Computed properties of V2TaNbO8 (Pm)

This crystal was derived from VNbO4 (Pmn21; itself made from NbO2 by substitution) by replacing 50% of the Nb by Ta in an ordered pattern.

Method
The geometry is from LDA (Quantum ESPRESSO, 80 Ry cutoff) under symmetry constraints. Single-point runs followed with AM05+U (VASP; U = 4 eV on V d).

Computing times, on virtual CPUs of a shared server
Method | k-points | One run
LDA (Quantum ESPRESSO) | 11×4×7 | 5.6 min on 16 CPUs
AM05+U (VASP) | 11×4×7 | not given
r2SCAN+rVV10 (VASP) | 11×4×7 | not given
One run is the wall time to compute the 12-atom cell from scratch, at fixed geometry with those k-points, plus any analysis of its bands, orbitals and charges, which differs between methods.

LDA often misses the gap of magnetic compounds like this one. Bulk V2TaNbO8 was computed with parallel spins. At its relaxed geometry under LDA, one antiparallel start ends about 150 meV per magnetic atom higher, and no other order was tried.

Properties
Property | Method and value
Formation energy (eV/atom) | LDA gives −2.911
Spin moment per atom (μB) | LDA gives 0.28, AM05+U gives 0.32
Volume per atom (Å³) | LDA gives 10.51

It has no band gap in LDA, and the states at the Fermi level are mainly V d. The machine-learned potential SevenNet-l3i5 disagrees on the volume per atom, giving 11.67 Å³. Local-orbital PBE in the program SIESTA disagrees on the volume per atom, giving 11.32 Å³.

Stability
At 0 K, the machine-learned potential SevenNet-l3i5 finds no imaginary vibration in a supercell of 48 atoms. Its LDA energy of mixing from VNbO4 and VTaO4 in the Pmn21 structure is −5 meV/atom.

Structure
data_V2TaNbO8
_symmetry_space_group_name_H-M 'Pm'
_symmetry_Int_Tables_number 6
_cell_length_a 4.627
_cell_length_b 2.939
_cell_length_c 9.275
_cell_angle_alpha 90
_cell_angle_beta 90.18
_cell_angle_gamma 90
loop_
_atom_site_label
_atom_site_fract_x
_atom_site_fract_y
_atom_site_fract_z
O1 0.6965 0 0.0292
O2 0.2026 0.5 0.9792
O3 0.2991 0 0.2287
O4 0.8051 0.5 0.2794
O5 0.6973 0 0.5226
O6 0.1968 0.5 0.4758
O7 0.2987 0 0.7176
O8 0.7795 0.5 0.771
V1 0.9978 0 0.3914
V2 0.5026 0.5 0.6085
Ta1 0.5099 0.5 0.1377
Nb1 0.014 0 0.8589